In2B5Sb7 (R3m)

In2B5Sb7 was derived from In2Ga5Sb7 (R3m; itself made from GaSb by substitution) by replacing Ga by B.

Method
We optimised the atoms and lattice with plane-wave PBEsol in our DFT code, keeping the symmetry. For comparison we relaxed it with the machine-learned potential MACE-MPA-0 and r2SCAN (our DFT code).

Computing times, on virtual CPUs of a shared AMD EPYC server
Method | k-points | One run
PBEsol (our DFT code) | 9×9×9 | 3.5 min on 1 CPU
r2SCAN (our DFT code) | 9×9×9 | 97 s on 2 CPUs
MGGAC (VASP) | 9×9×9 | not given
HSE06 (our DFT code) | 9×9×9 | 2.4 min on 16 CPUs
MACE-MPA-0 | n/a | under 1 s on 1 CPU
One run is the wall time to compute the 14-atom cell from scratch, at fixed geometry with those k-points, plus any analysis of its bands, orbitals and charges, which differs between methods.

An atom moved by 1.6 Å as the cell relaxed, so its bonds may not be those that it was built with. The cell's proportions changed by 24% as it relaxed. A machine-learned potential finds that this structure, once disturbed, distorts and gains at least 43 meV per atom. The density of states is a broadened average over interpolated bands, and can be 20% or more from the value at the Fermi level itself.

Structure
The crystal is trigonal (R3m). Its primitive cell in extended XYZ format, in Å:
14
Lattice="-3.6642 0 0 1.8321 -3.1733 0 1.8321 1.0578 25.8274" pbc="T T T"
B 0 0 0.623
B 0 0 23.428
B 0 0 9.705
B -1.832 -1.058 6.663
B 0 -2.116 3.643
In 1.832 -1.058 19.789
In 0 -2.116 14.65
Sb 0 0 25.692
Sb 1.832 -1.058 22.666
Sb 0 -2.116 17.794
Sb 0 0 11.96
Sb -1.832 -1.058 8.932
Sb 0 -2.116 5.906
Sb 0 0 2.885

Properties
Property | PBEsol | MACE-MPA-0 | r2SCAN
Formation energy (eV/atom) | 0.349 | 0.327 | 0.313
Volume per atom (Å³) | 21.45 | 22.50 | 22.06
Density of states within 0.4 eV of E_F (states/eV per atom) | 0.21 | n/a | 0.18
Highest phonon at Γ (cm⁻¹) | 614 | 493 | n/a

It has no band gap in PBEsol, and the states at the Fermi level are mainly Sb p and In p. It has none in HSE06 either. Local-orbital rev-vdW-DF2 in the program CP2K has no result, as its relaxation didn't settle in 14 steps.

Stability
At 0 K, PBEsol finds a vibration that is very soft or unstable. In PBEsol it is unstable against its elements.